Relaxed structures: TiPt3

In TiPt3, every Pt atom was replaced by Al, Ni or Pd. Each began in the structure of TiPt3, and the atoms and the lattice relaxed within its symmetry.

TiNi3 (Pm-3m), held on the lattice of TiPt3, spin-polarized, relaxed in PBEsol (VASP):
{"group": "Pm-3m", "cell": {"a": 3.898}, "sites": [["Ni", "3c", 0, 0.5, 0.5], ["Ti", "1a", 0, 0, 0]]}

TiNi3 (Pm-3m), held on the lattice of TiPt3, spin-polarized, relaxed in LDA (GPAW):
{"group": "Pm-3m", "cell": {"a": 3.87}, "sites": [["Ni", "3c", 0, 0.5, 0.5], ["Ti", "1a", 0, 0, 0]]}

TiNi3 (Pm-3m), held on the lattice of TiPt3, spin-polarized, relaxed in r2SCAN (VASP):
{"group": "Pm-3m", "cell": {"a": 3.925}, "sites": [["Ni", "3c", 0, 0.5, 0.5], ["Ti", "1a", 0, 0, 0]]}
